Relaxed structures: LuCuPI

In LuCuPI, every P atom was replaced by N, As, Sb or Bi. Each began in the structure of LuCuPI, and the atoms and the lattice relaxed within its symmetry.

LuCuAsI (P3m1), held on the lattice of LuCuPI, relaxed in PBEsol (VASP):
{"group": "P3m1", "cell": {"a": 4.14, "c": 6.742}, "sites": [["As", "1a", 0, 0, 0.7778], ["Cu", "1a", 0, 0, 0.4407], ["I", "1b", "1/3", "2/3", 0.2758], ["Lu", "1c", "2/3", "1/3", 0.9484]]}
